Relaxed structures from a DFT study of B on Li's site in LiTaO3 (R3c)

They can include metastable forms and reference structures, such as a clean host or a free molecule. Learned potentials proposed many of the starting structures, and made any amorphous part.

A periodic cell (1 B, 15 Li, 48 O and 16 Ta atoms, charge +2), relaxed in r2SCAN:
80
Lattice="5.1374 -8.8982 0 -5.1374 -8.8982 0 -5.1374 -2.9661 -9.201" pbc="T T T"
Li -7.614 -16.369 -9.188
Li -5.153 -11.858 -9.167
B -4.675 -3.798 -9.143
Ta -5.122 -14.824 -8.481
Ta -2.559 -10.379 -8.464
Ta -5.187 -6.203 -8.54
Ta -7.739 -10.359 -8.443
O -4.527 -4.292 -7.82
O -4.104 -16.155 -7.532
O -6.762 -15.054 -7.514
O -1.622 -15.039 -7.504
O -4.48 -13.291 -7.528
O -6.728 -11.721 -7.55
O -4.233 -10.586 -7.529
O -7.057 -8.877 -7.508
O -1.916 -8.829 -7.514
O -4.145 -7.291 -7.481
O -4.211 -19.436 -7.426
O -1.609 -11.669 -7.435
Li -5.131 -17.751 -6.944
Li -7.671 -13.352 -6.861
Li -2.547 -13.349 -6.936
Li -5.119 -8.964 -6.795
Ta -2.579 -16.345 -6.161
Ta -5.136 -11.867 -6.208
Ta -0.045 -11.806 -6.16
Ta -2.523 -7.417 -6.152
O -0.994 -13.217 -5.263
O -3.203 -5.87 -5.253
O -3.583 -17.648 -5.188
O -3.241 -14.808 -5.22
O -6.15 -13.172 -5.235
O -3.51 -12.088 -5.197
O -5.765 -10.325 -5.236
O -3.555 -8.732 -5.221
O -6.062 -7.633 -5.224
O -0.904 -7.632 -5.161
O -3.514 -3.195 -5.244
O -0.674 -10.361 -5.124
Li -2.64 -10.396 -4.659
Li -7.676 -10.389 -4.65
Li -5.114 -5.938 -4.587
Li -0.039 -5.893 -4.596
Ta -2.582 -13.418 -3.942
Ta -5.117 -8.898 -3.886
Ta -2.569 -4.428 -3.889
Ta -0.013 -8.905 -3.849
O -4.093 -10.25 -2.972
O -1.55 -5.767 -2.956
O -1.618 -17.99 -2.914
O -1.549 -14.68 -2.949
O -4.196 -13.607 -2.917
O 0.947 -13.553 -2.919
O -1.899 -11.867 -2.905
O 1.042 -10.209 -2.852
O -4.473 -7.365 -2.938
O 0.667 -7.401 -2.869
O -1.888 -2.905 -2.895
O -1.641 -9.095 -2.829
Li -5.093 -11.909 -2.533
Li 0.057 -11.926 -2.264
Li -2.575 -7.359 -2.313
Li -2.521 -16.309 -2.241
Ta -2.521 -10.539 -1.681
Ta -0.013 -14.86 -1.601
Ta 2.576 -10.333 -1.619
Ta -0.014 -6.017 -1.614
O -0.561 -13.26 -0.655
O -1.101 -7.305 -0.669
O -0.74 -4.412 -0.654
O -1.093 -16.061 -0.631
O -3.569 -11.771 -0.626
O 1.664 -11.648 -0.575
O -0.949 -10.578 -0.601
O 1.964 -8.844 -0.612
O -3.508 -6.22 -0.622
O 1.56 -6.118 -0.563
O -0.666 -1.44 -0.554
O -3.611 -9.058 -0.515
Li 2.46 -13.381 -0.047

A periodic cell (1 B, 15 Li, 48 O and 16 Ta atoms), relaxed in r2SCAN:
80
Lattice="5.1374 -8.8982 0 -5.1374 -8.8982 0 -5.1374 -2.9661 -9.201" pbc="T T T"
Li -7.701 -16.174 -9.188
Li -5.184 -11.881 -9.157
Li -7.605 -7.372 -9.152
Ta -2.704 -10.186 -8.636
Ta -5.113 -14.886 -8.486
Ta -7.72 -10.413 -8.501
B -1.021 -12.696 -8.367
Ta -5.019 -5.773 -8.328
O -1.712 -11.764 -7.704
O -4.224 -19.589 -7.557
O -4.119 -16.184 -7.507
O -6.748 -15.13 -7.517
O -1.613 -15.085 -7.499
O -4.52 -13.318 -7.513
O -6.673 -11.693 -7.518
O -4.227 -10.567 -7.536
O -7.072 -8.885 -7.502
O -1.928 -8.91 -7.488
O -4.139 -7.291 -7.449
O -3.946 -4.704 -7.123
Li -0.032 -9.024 -6.897
Li -5.171 -8.9 -6.87
Li -7.327 -13.406 -6.807
Li -2.703 -13.491 -6.706
Ta 0.119 -12.071 -6.335
Ta -2.533 -16.345 -6.192
Ta -5.104 -11.851 -6.186
Ta -2.615 -7.426 -6.152
O -1.013 -13.215 -5.281
O -3.451 -12.076 -5.257
O -0.541 -10.406 -5.296
O -0.891 -7.654 -5.256
O -3.517 -17.658 -5.186
O -3.209 -14.797 -5.238
O -6.123 -13.165 -5.209
O -5.768 -10.331 -5.221
O -3.551 -8.789 -5.177
O -6.041 -7.638 -5.193
O -3.464 -3.169 -5.139
O -3.127 -5.986 -5.041
Li -7.684 -10.374 -4.693
Li -2.454 -10.439 -4.672
Li 0.019 -5.95 -4.563
Li -5.123 -5.959 -4.526
Ta -0.042 -8.918 -4.002
Ta -2.558 -13.37 -3.888
Ta -5.126 -8.933 -3.856
Ta -2.592 -4.383 -3.856
O -4.218 -13.56 -2.967
O -1.673 -9.159 -3.002
O -1.669 -18.019 -2.92
O -1.546 -14.679 -2.945
O 0.917 -13.546 -2.903
O -1.935 -11.845 -2.921
O -4.179 -10.258 -2.871
O 0.934 -10.273 -2.909
O -4.493 -7.386 -2.9
O 0.584 -7.396 -2.941
O -1.581 -5.741 -2.869
O -1.882 -2.905 -2.823
Li -2.618 -16.303 -2.438
Li -0.077 -11.932 -2.269
Li -2.566 -7.435 -2.322
Li 0.04 -3.014 -2.229
Ta 2.386 -10.329 -1.683
Ta 0.014 -14.874 -1.562
Ta -2.549 -10.357 -1.609
Ta -0.089 -5.868 -1.608
O -3.07 -8.785 -0.703
O 1.84 -8.79 -0.687
O 1.653 -5.995 -0.661
O -1.076 -16.097 -0.629
O -0.632 -13.295 -0.642
O 1.6 -11.69 -0.588
O -3.631 -11.597 -0.573
O -0.929 -10.628 -0.618
O -0.96 -7.204 -0.571
O -3.491 -6.121 -0.587
O -0.574 -4.319 -0.615
O 4.062 -10.334 -0.394

A periodic cell (16 Li, 48 O and 16 Ta atoms), relaxed in HSE06:
80
Lattice="5.1374 -8.8982 0 -5.1374 -8.8982 0 -5.1374 -2.9661 -9.201" pbc="T T T"
Li -2.566 -16.315 -9.176
Li -5.135 -11.866 -9.176
Li 0.002 -11.866 -9.176
Li -2.567 -7.416 -9.176
Ta -5.14 -14.833 -8.476
Ta -7.709 -10.384 -8.476
Ta -2.572 -10.384 -8.476
Ta -5.14 -5.935 -8.476
O -4.205 -19.498 -7.517
O -4.13 -16.136 -7.513
O -6.774 -15.049 -7.517
O -1.637 -15.049 -7.517
O -4.51 -13.299 -7.521
O -6.699 -11.687 -7.513
O -1.561 -11.687 -7.513
O -4.205 -10.6 -7.517
O -7.079 -8.85 -7.521
O -1.941 -8.85 -7.521
O -4.13 -7.238 -7.513
O -4.51 -4.401 -7.521
Li -2.57 -13.349 -6.876
Li -5.139 -8.9 -6.876
Li -0.001 -8.9 -6.876
Li -2.57 -4.451 -6.876
Ta -2.569 -16.318 -6.176
Ta -5.137 -11.869 -6.176
Ta 0 -11.869 -6.176
Ta -2.569 -7.42 -6.176
O -3.576 -17.621 -5.215
O -3.193 -14.783 -5.22
O -6.144 -13.172 -5.215
O -1.007 -13.172 -5.215
O -3.501 -12.083 -5.214
O -5.762 -10.334 -5.22
O -0.624 -10.334 -5.22
O -3.576 -8.723 -5.215
O -6.07 -7.634 -5.214
O -0.932 -7.634 -5.214
O -3.193 -5.884 -5.22
O -3.501 -3.185 -5.214
Li 0.002 -14.832 -4.575
Li -2.566 -10.383 -4.575
Li 2.571 -10.382 -4.575
Li 0.002 -5.933 -4.575
Ta -2.572 -13.35 -3.875
Ta -5.14 -8.901 -3.875
Ta -0.003 -8.901 -3.875
Ta -2.572 -4.452 -3.875
O -1.637 -18.015 -2.917
O -1.562 -14.653 -2.912
O -4.206 -13.566 -2.917
O 0.932 -13.566 -2.917
O -1.941 -11.816 -2.92
O -4.13 -10.204 -2.912
O 1.007 -10.204 -2.912
O -1.637 -9.117 -2.917
O -4.51 -7.367 -2.92
O 0.628 -7.367 -2.92
O -1.561 -5.755 -2.912
O -1.941 -2.918 -2.92
Li -0.001 -11.866 -2.275
Li -2.57 -7.417 -2.275
Li 2.567 -7.417 -2.275
Li -0.001 -2.968 -2.275
Ta 0 -14.835 -1.576
Ta -2.569 -10.386 -1.576
Ta 2.568 -10.386 -1.575
Ta 0 -5.937 -1.576
O -1.007 -16.138 -0.615
O -0.624 -13.3 -0.62
O -3.576 -11.689 -0.614
O 1.562 -11.689 -0.615
O -0.933 -10.6 -0.614
O -3.193 -8.851 -0.62
O 1.944 -8.851 -0.62
O -1.007 -7.24 -0.614
O -3.501 -6.151 -0.614
O 1.636 -6.15 -0.614
O -0.625 -4.402 -0.62
O -0.933 -1.701 -0.614

A periodic cell (1 B, 15 Li, 48 O and 16 Ta atoms, charge +2), relaxed in HSE06:
80
Lattice="5.1374 -8.8982 0 -5.1374 -8.8982 0 -5.1374 -2.9661 -9.201" pbc="T T T"
Ta -5.137 -14.83 -8.489
Ta -2.575 -10.439 -8.424
Ta -7.752 -10.347 -8.424
Ta -5.082 -5.911 -8.426
O -1.632 -15.015 -7.554
O -1.907 -8.867 -7.56
O -4.121 -16.118 -7.519
O -6.762 -15.061 -7.525
O -4.522 -13.298 -7.529
O -6.728 -11.702 -7.549
O -4.188 -10.602 -7.506
O -7.089 -8.862 -7.507
O -4.131 -7.223 -7.504
O -4.177 -19.456 -7.374
O -1.61 -11.686 -7.37
O -4.484 -4.443 -7.378
Li -2.584 -13.359 -6.874
Li -5.137 -8.901 -6.87
Li 0.002 -8.883 -6.869
Li -2.552 -4.463 -6.875
Ta -2.579 -16.303 -6.187
Ta -5.14 -11.885 -6.187
Ta -2.547 -7.416 -6.187
Ta 0.002 -11.868 -6.136
O -5.775 -10.33 -5.273
O -3.567 -8.736 -5.266
O -6.057 -7.619 -5.266
O -3.583 -17.571 -5.186
O -3.194 -14.779 -5.204
O -6.146 -13.175 -5.201
O -3.538 -12.114 -5.184
O -0.927 -7.633 -5.198
O -3.143 -5.9 -5.192
O -0.988 -13.175 -5.117
O -0.635 -10.344 -5.123
O -3.507 -3.166 -5.115
Li -2.607 -10.411 -4.651
Li -5.087 -5.956 -4.652
Li -2.568 -19.232 -4.649
Li 0.004 -5.935 -4.529
Ta -2.571 -13.411 -3.877
Ta -5.138 -8.901 -3.947
Ta -0.051 -8.87 -3.875
Ta -2.516 -4.421 -3.878
O -1.644 -17.999 -2.983
O -4.134 -10.216 -2.977
O -4.493 -7.367 -2.982
O -4.187 -13.598 -2.884
O 0.957 -13.597 -2.869
O -1.973 -11.825 -2.87
O 1.022 -10.169 -2.863
O 0.59 -7.362 -2.887
O -1.542 -5.721 -2.877
O -1.587 -14.697 -2.832
O -1.657 -9.072 -2.834
O -1.889 -2.917 -2.841
Li -5.084 -11.926 -2.351
Li 2.491 -7.436 -2.353
Li -2.544 -7.34 -2.362
Li 0.001 -11.868 -2.308
Ta -2.589 -10.453 -1.651
Ta 0.073 -14.819 -1.649
Ta 2.526 -10.33 -1.648
Ta 0.002 -5.934 -1.523
O -0.685 -16.56 -0.608
O -0.594 -13.36 -0.61
O -3.596 -11.685 -0.608
O 1.611 -11.628 -0.602
O -1 -10.589 -0.604
B -5.135 -8.896 -0.587
O -3.722 -8.917 -0.607
O 1.963 -8.826 -0.618
O -1.067 -7.249 -0.607
O -3.492 -6.171 -0.606
O 1.676 -6.195 -0.605
O -0.603 -4.339 -0.615
O -0.723 -1.212 -0.609
Li -0.039 -8.894 -0.003
Li 2.591 -4.491 0.001
Li -2.537 -4.414 0

A periodic cell (1 B, 15 Li, 48 O and 16 Ta atoms), relaxed in HSE06:
80
Lattice="5.1374 -8.8982 0 -5.1374 -8.8982 0 -5.1374 -2.9661 -9.201" pbc="T T T"
Ta -5.14 -14.831 -8.481
Ta -7.766 -10.429 -8.52
Ta -2.505 -10.418 -8.515
Ta -5.146 -5.856 -8.518
O -4.28 -19.652 -7.643
O -6.78 -15.012 -7.552
O -4.475 -13.31 -7.555
O -1.395 -11.677 -7.631
O -4.599 -4.268 -7.634
O -4.156 -16.158 -7.547
O -1.642 -15.044 -7.537
O -6.698 -11.692 -7.537
O -4.139 -10.645 -7.534
O -7.149 -8.886 -7.535
O -1.935 -8.848 -7.544
O -4.122 -7.161 -7.533
B 0.003 -11.864 -7.195
Li -5.139 -8.903 -6.948
Li -2.706 -4.355 -6.854
Li -2.407 -13.281 -6.846
Li -0.019 -9.072 -6.85
Ta -2.588 -16.323 -6.238
Ta -5.122 -11.884 -6.233
Ta -2.566 -7.399 -6.236
O -3.61 -17.619 -5.26
O -3.494 -12.112 -5.251
O -5.721 -10.34 -5.266
O -3.585 -8.684 -5.26
O -6.097 -7.661 -5.259
O -3.173 -5.859 -5.264
O -3.251 -14.821 -5.21
O -1.063 -13.381 -5.187
O -6.085 -13.204 -5.213
O -0.787 -10.189 -5.182
O -0.935 -7.566 -5.21
O -3.286 -3.115 -5.186
Ta 0.002 -11.865 -4.863
Li -5.138 -14.829 -4.612
Li -2.676 -10.354 -4.639
Li -7.626 -10.301 -4.646
Li -5.106 -6.036 -4.643
Ta -2.653 -13.418 -3.89
Ta -5.14 -8.897 -3.921
Ta -0.018 -8.789 -3.891
Ta -2.472 -4.487 -3.893
O 0.86 -13.441 -3.13
O -1.81 -11.816 -3.111
O 0.947 -10.319 -3.11
O -1.653 -18.044 -2.99
O -4.093 -10.202 -2.989
O -4.524 -7.331 -2.997
O -1.626 -14.666 -2.891
O -4.25 -13.539 -2.888
O -1.614 -9.053 -2.895
O 0.673 -7.347 -2.887
O -1.562 -5.801 -2.887
O -1.893 -2.968 -2.899
Li -2.589 -7.424 -2.256
Li 2.586 -7.434 -2.253
Li 0.003 -2.941 -2.258
Li 0.002 -11.867 -2.04
Ta -0.027 -14.834 -1.63
Ta -2.548 -10.365 -1.637
Ta 2.576 -10.413 -1.635
Ta 0 -5.932 -1.518
O -1.053 -16.043 -0.691
O -0.606 -13.275 -0.679
O -3.574 -11.673 -0.673
O 1.532 -11.691 -0.676
O -0.914 -10.626 -0.674
O -3.084 -8.86 -0.696
O 1.955 -8.859 -0.679
O -3.509 -6.152 -0.678
O -0.992 -1.793 -0.691
O -0.999 -7.24 -0.586
O 1.633 -6.144 -0.584
O -0.631 -4.416 -0.58
Li -2.571 -13.345 -0.016
Li 0.01 -8.9 -0.018
Li -2.569 -4.458 -0.017

A periodic cell (1 B, 15 Li, 48 O and 16 Ta atoms, charge +1, net moment 1 μB), relaxed in HSE06:
80
Lattice="5.1374 -8.8982 0 -5.1374 -8.8982 0 -5.1374 -2.9661 -9.201" pbc="T T T"
Li -5.162 -11.853 -9.181
Ta -5.151 -14.866 -8.532
Ta -2.547 -10.433 -8.447
Ta -7.756 -10.332 -8.421
Ta -5.084 -5.92 -8.428
O -1.892 -8.855 -7.567
O -4.113 -16.114 -7.508
O -6.78 -15.042 -7.497
O -1.628 -15.012 -7.545
O -4.534 -13.285 -7.516
O -6.731 -11.692 -7.549
O -4.162 -10.601 -7.512
O -7.079 -8.859 -7.493
O -4.137 -7.233 -7.5
O -4.181 -19.449 -7.369
O -1.612 -11.688 -7.36
O -4.481 -4.447 -7.378
Li -5.131 -17.77 -6.876
Li -7.675 -13.353 -6.868
Li -2.608 -13.355 -6.893
Li -5.122 -8.921 -6.873
Ta -2.581 -16.298 -6.179
Ta -5.13 -11.912 -6.206
Ta -2.536 -7.393 -6.197
Ta -0.002 -11.871 -6.142
O -5.78 -10.335 -5.28
O -3.56 -8.733 -5.267
O -6.057 -7.613 -5.258
O -3.583 -17.572 -5.177
O -3.197 -14.774 -5.198
O -6.156 -13.163 -5.195
O -3.526 -12.111 -5.181
O -0.924 -7.632 -5.194
O -3.155 -5.9 -5.183
O -0.983 -13.177 -5.114
O -0.639 -10.342 -5.122
O -3.508 -3.152 -5.124
Li -2.608 -10.412 -4.679
Li -7.691 -10.335 -4.668
Li -5.082 -5.958 -4.625
Li -0.013 -5.916 -4.525
Ta -5.124 -8.922 -3.965
Ta -2.568 -13.405 -3.872
Ta -0.06 -8.874 -3.868
Ta -2.556 -4.414 -3.858
O -1.654 -18.005 -2.986
O -4.129 -10.24 -2.981
O -4.513 -7.421 -2.959
O -4.192 -13.59 -2.883
O 0.953 -13.576 -2.885
O -1.96 -11.823 -2.86
O 1.005 -10.177 -2.857
O 0.593 -7.361 -2.887
O -1.542 -5.721 -2.875
O -1.595 -14.697 -2.84
O -1.667 -9.062 -2.834
O -1.892 -2.91 -2.821
Li -5.096 -11.927 -2.366
Li 2.496 -7.436 -2.36
Li -2.566 -7.33 -2.354
Li 0.011 -11.903 -2.298
Ta 2.534 -10.321 -1.661
Ta 0.052 -14.874 -1.635
Ta -2.59 -10.452 -1.642
Ta -0.006 -5.933 -1.525
O -0.697 -16.625 -0.567
O -0.579 -13.258 -0.595
O -3.584 -11.698 -0.601
O 1.634 -11.599 -0.573
O -1.012 -10.541 -0.589
B -5.134 -8.934 -0.576
O -3.725 -8.936 -0.6
O 1.958 -8.812 -0.626
O -1.064 -7.246 -0.602
O -3.492 -6.165 -0.574
O 1.666 -6.181 -0.605
O -0.611 -4.339 -0.611
O -0.715 -1.25 -0.603
Li -2.505 -13.399 -0.001
Li 2.591 -13.303 -0.005

A periodic cell (1 B, 15 Li, 48 O and 16 Ta atoms, charge +2), relaxed in DD-RSH-CAM:
80
Lattice="5.1374 -8.8982 0 -5.1374 -8.8982 0 -5.1374 -2.9661 -9.201" pbc="T T T"
Ta -5.137 -14.831 -8.488
Ta -2.576 -10.447 -8.418
Ta -7.76 -10.345 -8.418
Ta -5.078 -5.907 -8.417
O -1.622 -15.028 -7.555
O -1.926 -8.87 -7.559
O -4.109 -16.101 -7.517
O -6.752 -15.08 -7.522
O -4.544 -13.298 -7.526
O -6.721 -11.685 -7.549
O -4.179 -10.62 -7.502
O -7.109 -8.863 -7.504
O -4.12 -7.206 -7.502
O -4.172 -19.467 -7.368
O -1.603 -11.675 -7.366
O -4.496 -4.443 -7.373
Li -2.583 -13.358 -6.886
Li -5.137 -8.901 -6.877
Li 0.002 -8.884 -6.881
Li -2.551 -4.462 -6.887
Ta -2.581 -16.302 -6.185
Ta -5.138 -11.888 -6.185
Ta -2.547 -7.411 -6.185
Ta 0.002 -11.869 -6.135
O -5.758 -10.33 -5.273
O -3.575 -8.721 -5.266
O -6.066 -7.633 -5.266
O -3.593 -17.556 -5.185
O -3.174 -14.777 -5.198
O -6.158 -13.158 -5.195
O -3.546 -12.129 -5.183
O -0.936 -7.652 -5.193
O -3.127 -5.9 -5.191
O -0.996 -13.157 -5.11
O -0.616 -10.346 -5.116
O -3.517 -3.181 -5.107
Li -2.57 -19.229 -4.668
Li -2.607 -10.414 -4.67
Li -5.085 -5.955 -4.67
Li 0.004 -5.936 -4.531
Ta -2.57 -13.413 -3.873
Ta -5.138 -8.899 -3.95
Ta -0.052 -8.867 -3.871
Ta -2.514 -4.422 -3.874
O -1.637 -18.012 -2.986
O -4.126 -10.204 -2.981
O -4.506 -7.366 -2.985
O -4.181 -13.611 -2.879
O 0.965 -13.615 -2.863
O -1.995 -11.821 -2.864
O 1.036 -10.152 -2.859
O 0.576 -7.361 -2.883
O -1.532 -5.709 -2.874
O -1.576 -14.682 -2.827
O -1.651 -9.088 -2.829
O -1.907 -2.916 -2.835
Li -5.088 -11.932 -2.365
Li 2.489 -7.429 -2.367
Li -2.537 -7.341 -2.375
Li -0.001 -11.868 -2.32
Ta 0.081 -14.827 -1.648
Ta -2.6 -10.454 -1.648
Ta 2.528 -10.319 -1.646
Ta 0.002 -5.935 -1.518
O -0.678 -16.57 -0.609
O -0.572 -13.367 -0.609
O -3.606 -11.674 -0.605
O 1.603 -11.607 -0.6
O -1.016 -10.606 -0.601
B -5.134 -8.897 -0.594
O -3.734 -8.919 -0.609
O 1.977 -8.824 -0.614
O -1.078 -7.235 -0.601
O -3.497 -6.184 -0.603
O 1.669 -6.211 -0.599
O -0.586 -4.338 -0.609
O -0.719 -1.202 -0.61
Li -2.541 -13.399 -0.008
Li -0.051 -8.894 -0.011
Li -2.531 -4.404 -0.009

A periodic cell (1 B, 15 Li, 48 O and 16 Ta atoms), relaxed in DD-RSH-CAM:
80
Lattice="5.1374 -8.8982 0 -5.1374 -8.8982 0 -5.1374 -2.9661 -9.201" pbc="T T T"
Ta -5.141 -14.831 -8.489
Ta -7.76 -10.427 -8.519
Ta -2.51 -10.413 -8.515
Ta -5.148 -5.864 -8.518
O -4.274 -19.66 -7.664
O -1.389 -11.669 -7.654
O -4.609 -4.268 -7.656
O -6.766 -15.043 -7.551
O -4.508 -13.308 -7.554
O -4.137 -16.13 -7.547
O -1.627 -15.058 -7.526
O -6.692 -11.673 -7.526
O -4.132 -10.666 -7.53
O -7.171 -8.882 -7.532
O -1.953 -8.854 -7.534
O -4.107 -7.143 -7.53
B 0.004 -11.864 -7.239
Li -5.139 -8.902 -6.948
Li -2.711 -4.343 -6.853
Li -2.393 -13.284 -6.845
Li -0.027 -9.082 -6.85
Ta -2.589 -16.324 -6.232
Ta -5.121 -11.884 -6.228
Ta -2.565 -7.399 -6.231
O -3.623 -17.607 -5.258
O -5.704 -10.341 -5.26
O -3.594 -8.668 -5.253
O -6.106 -7.676 -5.253
O -3.156 -5.852 -5.263
O -3.238 -14.824 -5.205
O -1.065 -13.374 -5.168
O -6.089 -13.192 -5.206
O -3.495 -12.129 -5.25
O -0.78 -10.192 -5.166
O -0.943 -7.577 -5.203
O -3.29 -3.119 -5.169
Ta 0.004 -11.865 -4.891
Li -7.624 -10.297 -4.652
Li -5.103 -6.04 -4.65
Li -5.137 -14.83 -4.627
Li -2.681 -10.354 -4.646
Ta -2.658 -13.422 -3.88
Ta -5.141 -8.898 -3.922
Ta -0.019 -8.786 -3.883
Ta -2.466 -4.487 -3.884
O 0.879 -13.466 -3.121
O -1.841 -11.821 -3.104
O 0.958 -10.289 -3.102
O -1.644 -18.062 -2.99
O -4.082 -10.184 -2.989
O -4.544 -7.33 -2.997
O -1.624 -14.652 -2.887
O -4.25 -13.551 -2.882
O -1.602 -9.062 -2.891
O 0.662 -7.343 -2.882
O -1.555 -5.794 -2.88
O -1.906 -2.973 -2.894
Li -2.588 -7.428 -2.263
Li 2.586 -7.431 -2.261
Li -0.001 -2.94 -2.266
Li 0.001 -11.867 -2.051
Ta -0.024 -14.833 -1.628
Ta -2.55 -10.37 -1.634
Ta 2.574 -10.408 -1.634
Ta 0 -5.932 -1.513
O -1.073 -16.016 -0.693
O -0.585 -13.271 -0.683
O -3.587 -11.663 -0.677
O 1.519 -11.673 -0.679
O -0.923 -10.645 -0.678
O -3.052 -8.857 -0.699
O 1.97 -8.854 -0.683
O -3.513 -6.169 -0.681
O -1.006 -1.822 -0.693
O -1.005 -7.225 -0.58
O 1.621 -6.156 -0.579
O -0.615 -4.418 -0.575
Li -2.57 -13.347 -0.021
Li 0.007 -8.901 -0.024
Li -2.569 -4.456 -0.023

A periodic cell (1 B, 15 Li, 48 O and 16 Ta atoms, charge +1, net moment 1 μB), relaxed in DD-RSH-CAM:
80
Lattice="5.1374 -8.8982 0 -5.1374 -8.8982 0 -5.1374 -2.9661 -9.201" pbc="T T T"
Li -5.171 -11.851 -9.188
Ta -5.152 -14.863 -8.527
Ta -2.548 -10.438 -8.439
Ta -7.761 -10.329 -8.409
Ta -5.077 -5.915 -8.419
O -1.908 -8.856 -7.568
O -4.106 -16.093 -7.502
O -6.764 -15.058 -7.492
O -1.617 -15.027 -7.544
O -4.544 -13.277 -7.523
O -6.724 -11.677 -7.548
O -4.151 -10.616 -7.511
O -7.099 -8.86 -7.486
O -4.128 -7.215 -7.497
O -4.175 -19.461 -7.36
O -1.602 -11.675 -7.353
O -4.495 -4.444 -7.373
Li -5.132 -17.771 -6.885
Li -7.673 -13.354 -6.876
Li -2.606 -13.354 -6.903
Li -5.122 -8.921 -6.879
Ta -2.584 -16.296 -6.176
Ta -5.132 -11.921 -6.201
Ta -2.542 -7.392 -6.191
Ta 0.001 -11.871 -6.133
O -5.761 -10.335 -5.289
O -3.57 -8.724 -5.27
O -6.069 -7.626 -5.257
O -3.592 -17.555 -5.178
O -3.178 -14.773 -5.192
O -6.164 -13.15 -5.195
O -3.536 -12.128 -5.179
O -0.938 -7.651 -5.188
O -3.14 -5.905 -5.181
O -0.991 -13.155 -5.109
O -0.621 -10.346 -5.114
O -3.51 -3.166 -5.122
Li -2.61 -10.418 -4.695
Li -7.688 -10.332 -4.688
Li -5.082 -5.954 -4.638
Li -0.016 -5.916 -4.527
Ta -5.128 -8.922 -3.97
Ta -2.564 -13.405 -3.87
Ta -0.059 -8.875 -3.867
Ta -2.563 -4.416 -3.849
O -1.642 -18.02 -2.989
O -4.126 -10.225 -2.983
O -4.518 -7.423 -2.967
O -4.181 -13.604 -2.88
O 0.96 -13.575 -2.888
O -1.985 -11.823 -2.854
O 1.014 -10.163 -2.853
O 0.574 -7.365 -2.883
O -1.534 -5.704 -2.87
O -1.581 -14.686 -2.846
O -1.659 -9.077 -2.83
O -1.903 -2.911 -2.823
Li -5.096 -11.933 -2.382
Li 2.492 -7.433 -2.379
Li -2.56 -7.325 -2.368
Li 0.004 -11.908 -2.305
Ta 2.528 -10.315 -1.657
Ta 0.057 -14.889 -1.634
Ta -2.596 -10.456 -1.64
Ta -0.002 -5.933 -1.526
O -0.694 -16.636 -0.561
O -0.559 -13.244 -0.595
O -3.594 -11.685 -0.597
O 1.632 -11.581 -0.57
O -1.03 -10.551 -0.582
B -5.138 -8.938 -0.578
O -3.737 -8.942 -0.604
O 1.976 -8.81 -0.626
O -1.075 -7.227 -0.596
O -3.503 -6.178 -0.561
O 1.66 -6.199 -0.604
O -0.593 -4.34 -0.604
O -0.714 -1.248 -0.604
Li -2.496 -13.407 -0.015
Li -2.544 -4.4 -0.011
